Relaxed structures: Sc3Al2N5

Biaxial strain was applied to Sc3Al2N5 in the (100) plane. Positive strain is tensile. Indices refer to the conventional cell of the ordered crystal (C2/m). On the cubic axes of the simpler crystal in which Al and Sc aren't told apart, (100) is of the type {211}. The atoms and the rest of the lattice relaxed, so that the only stress is the imposed one.

Sc3Al2N5 (C2/m), -1.5% biaxial strain in the (100) plane, relaxed in PBEsol (VASP):
{"group": "C2/m", "cell": {"a": 10.146, "b": 3.019, "c": 7.37, "beta": 118.77}, "sites": [["Al", "4i", 0.1002, 0, 0.4002], ["N", "2d", 0, 0.5, 0.5], ["N", "4i", 0.0957, 0, 0.8904], ["N", "4i", 0.1979, 0.5, 0.3164], ["Sc", "2b", 0, 0.5, 0], ["Sc", "4i", 0.1995, 0.5, 0.7908]]}

Sc3Al2N5 (C2/m), -3% biaxial strain in the (100) plane, relaxed in PBEsol (VASP):
{"group": "C2/m", "cell": {"a": 10.159, "b": 2.973, "c": 7.258, "beta": 117.98}, "sites": [["Al", "4i", 0.098, 0, 0.3989], ["N", "2d", 0, 0.5, 0.5], ["N", "4i", 0.0968, 0, 0.891], ["N", "4i", 0.1957, 0.5, 0.3156], ["Sc", "2b", 0, 0.5, 0], ["Sc", "4i", 0.2012, 0.5, 0.7909]]}

Sc3Al2N5 (C2/m), -4.5% biaxial strain in the (100) plane, relaxed in PBEsol (VASP):
{"group": "C2/m", "cell": {"a": 10.186, "b": 2.927, "c": 7.146, "beta": 117.16}, "sites": [["Al", "4i", 0.0953, 0, 0.3969], ["N", "2d", 0, 0.5, 0.5], ["N", "4i", 0.0981, 0, 0.8916], ["N", "4i", 0.1931, 0.5, 0.3145], ["Sc", "2b", 0, 0.5, 0], ["Sc", "4i", 0.203, 0.5, 0.7908]]}

Sc3Al2N5 (C2/m), -4.5% biaxial strain in the (100) plane, other dimensions held, relaxed in PBEsol (VASP):
{"group": "C2/m", "cell": {"a": 10.036, "b": 2.927, "c": 7.146, "beta": 118.44}, "sites": [["Al", "4i", 0.0976, 0, 0.3995], ["N", "2d", 0, 0.5, 0.5], ["N", "4i", 0.0966, 0, 0.8904], ["N", "4i", 0.196, 0.5, 0.3164], ["Sc", "2b", 0, 0.5, 0], ["Sc", "4i", 0.2023, 0.5, 0.7917]]}
